Relaxed structures: GaAs5

In GaAs5 at 6 GPa, every As atom was replaced by P or Bi. Each began in the structure of GaAs5, and the atoms and the lattice relaxed at 6 GPa within its symmetry.

GaAs5 (Cc), at 6 GPa, relaxed in rev-vdW-DF2 (VASP):
{"group": "Cc", "cell": {"a": 8.424, "b": 10.857, "c": 5.338, "beta": 108.93}, "sites": [["As", "4a", 0.0047, 0.1349, 0.0038], ["As", "4a", 0.1642, 0.3943, 0.3438], ["As", "4a", 0.1712, 0.3755, 0.8137], ["As", "4a", 0.3291, 0.1103, 0.1799], ["As", "4a", 0.3336, 0.1194, 0.648], ["Ga", "4a", 0.4972, 0.3975, 0.0107]]}

GaP5 (Cc), at 6 GPa, relaxed in rev-vdW-DF2 (VASP):
{"group": "Cc", "cell": {"a": 8.322, "b": 10.121, "c": 4.978, "beta": 111.66}, "sites": [["Ga", "4a", 0.4828, 0.3863, 0.0056], ["P", "4a", 0.0338, 0.123, 0.026], ["P", "4a", 0.1437, 0.3996, 0.3366], ["P", "4a", 0.1727, 0.3818, 0.7931], ["P", "4a", 0.3169, 0.113, 0.1877], ["P", "4a", 0.3501, 0.1052, 0.651]]}

GaBi5 (C2/c), at 6 GPa, relaxed in rev-vdW-DF2 (VASP):
{"group": "C2/c", "cell": {"a": 9.878, "b": 12.409, "c": 6.313, "beta": 121.73}, "sites": [["Bi", "4e", 0, 0.1482, 0.25], ["Bi", "8f", 0.1705, 0.3326, 0.7462], ["Bi", "8f", 0.1724, 0.4147, 0.2447], ["Ga", "4e", 0, 0.0906, 0.75]]}
